Relaxed structures: VMo2TaS8

In VMo2TaS8, one Mo atom in 4 (site 2 of 2) was replaced by Cr or Bi. All runs used one cell of 24 atoms, in which the atoms and the lattice relaxed.

VMo2TaS8 (Pmm2), relaxed in HSE06+D3(BJ):
{"group": "Pmm2", "cell": {"a": 3.159, "b": 11.69, "c": 5.478}, "sites": [["Mo", "1a", 0, 0, 0.8366], ["Mo", "1d", 0.5, 0.5, 0.6632], ["S", "2g", 0, 0.1257, 0.1753], ["S", "2g", 0, 0.3681, 0.8275], ["S", "2h", 0.5, 0.1274, 0.6613], ["S", "2h", 0.5, 0.3654, 0.3362], ["Ta", "1b", 0, 0.5, 0.1702], ["V", "1c", 0.5, 0, 0.3295]]}

Cr substituting for Mo (site 2 of 2) in VMo2TaS8 (Pmm2), 1 in 4, spin-polarized, relaxed in r2SCAN+D3(BJ):
{"group": "Amm2", "cell": {"a": 12.125, "b": 6.421, "c": 11.12}, "sites": [["Cr", "2b", 0.5, 0, 0.8322], ["Mo", "2b", 0.5, 0, 0.3338], ["Mo", "4d", 0, 0.2499, 0.918], ["S", "4c", 0.1236, 0, 0.8313], ["S", "4c", 0.1237, 0, 0.3314], ["S", "4c", 0.3714, 0, 0.1683], ["S", "4c", 0.3725, 0, 0.6711], ["S", "8f", 0.1225, 0.2499, 0.087], ["S", "8f", 0.374, 0.2447, 0.9129], ["Ta", "4e", 0.5, 0.2477, 0.5818], ["V", "2a", 0, 0, 0.165], ["V", "2a", 0, 0, 0.6651]]}

Cr substituting for Mo (site 2 of 2) in VMo2TaS8 (Pmm2), 1 in 4, spin-polarized, relaxed in rVV10:
{"group": "Amm2", "cell": {"a": 12.187, "b": 6.498, "c": 11.254}, "sites": [["Cr", "2b", 0.5, 0, 0.831], ["Mo", "2b", 0.5, 0, 0.3324], ["Mo", "4d", 0, 0.25, 0.9176], ["S", "4c", 0.1251, 0, 0.8308], ["S", "4c", 0.1252, 0, 0.3308], ["S", "4c", 0.3695, 0, 0.1679], ["S", "4c", 0.3716, 0, 0.6723], ["S", "8f", 0.1232, 0.2499, 0.587], ["S", "8f", 0.3743, 0.2432, 0.9125], ["Ta", "4e", 0.5, 0.2488, 0.5842], ["V", "2a", 0, 0, 0.1657], ["V", "2a", 0, 0, 0.6657]]}

Cr substituting for Mo (site 2 of 2) in VMo2TaS8 (Pmm2), 1 in 4, spin-polarized, relaxed in HSE06+D3(BJ) (doubtful):
{"group": "Amm2", "cell": {"a": 11.763, "b": 6.316, "c": 10.947}, "sites": [["Cr", "2b", 0.5, 0, 0.168], ["Mo", "2b", 0.5, 0, 0.666], ["Mo", "4d", 0, 0.2499, 0.0804], ["S", "4c", 0.1268, 0, 0.1682], ["S", "4c", 0.127, 0, 0.668], ["S", "4c", 0.3672, 0, 0.3299], ["S", "4c", 0.3683, 0, 0.831], ["S", "8f", 0.1268, 0.2499, 0.9123], ["S", "8f", 0.3691, 0.2454, 0.0874], ["Ta", "4e", 0.5, 0.2449, 0.4201], ["V", "2a", 0, 0, 0.336], ["V", "2a", 0, 0, 0.836]]}

Bi substituting for Mo (site 2 of 2) in VMo2TaS8 (Pmm2), 1 in 4, relaxed in r2SCAN+D3(BJ):
{"group": "Amm2", "cell": {"a": 12.111, "b": 6.625, "c": 11.433}, "sites": [["Bi", "2b", 0.5, 0, 0.1679], ["Mo", "2b", 0.5, 0, 0.66], ["Mo", "4d", 0, 0.25, 0.0822], ["S", "4c", 0.1211, 0, 0.6688], ["S", "4c", 0.1214, 0, 0.1688], ["S", "4c", 0.3632, 0, 0.3485], ["S", "4c", 0.3758, 0, 0.8309], ["S", "8f", 0.1196, 0.2496, 0.9131], ["S", "8f", 0.3656, 0.2261, 0.5775], ["Ta", "4e", 0.5, 0.2395, 0.4212], ["V", "2a", 0, 0, 0.3343], ["V", "2a", 0, 0, 0.8344]]}

Bi substituting for Mo (site 2 of 2) in VMo2TaS8 (Pmm2), 1 in 4, relaxed in rVV10:
{"group": "Amm2", "cell": {"a": 12.162, "b": 6.724, "c": 11.609}, "sites": [["Bi", "2b", 0.5, 0, 0.8322], ["Mo", "2b", 0.5, 0, 0.3398], ["Mo", "4d", 0, 0.25, 0.9175], ["S", "4c", 0.1224, 0, 0.3309], ["S", "4c", 0.1227, 0, 0.831], ["S", "4c", 0.3618, 0, 0.6512], ["S", "4c", 0.3745, 0, 0.1692], ["S", "8f", 0.1207, 0.2496, 0.0866], ["S", "8f", 0.364, 0.2252, 0.4231], ["Ta", "4e", 0.5, 0.2403, 0.5792], ["V", "2a", 0, 0, 0.1656], ["V", "2a", 0, 0, 0.6656]]}

Bi substituting for Mo (site 2 of 2) in VMo2TaS8 (Pmm2), 1 in 4, relaxed in HSE06+D3(BJ):
{"group": "Amm2", "cell": {"a": 11.705, "b": 6.509, "c": 11.22}, "sites": [["Bi", "2b", 0.5, 0, 0.1686], ["Mo", "2b", 0.5, 0, 0.661], ["Mo", "4d", 0, 0.2495, 0.5817], ["S", "4c", 0.1247, 0, 0.6675], ["S", "4c", 0.1253, 0, 0.1699], ["S", "4c", 0.358, 0, 0.3492], ["S", "4c", 0.3713, 0, 0.8305], ["S", "8f", 0.1231, 0.2488, 0.912], ["S", "8f", 0.3609, 0.2259, 0.5783], ["Ta", "4e", 0.5, 0.2401, 0.4217], ["V", "2a", 0, 0, 0.3335], ["V", "2a", 0, 0, 0.8346]]}
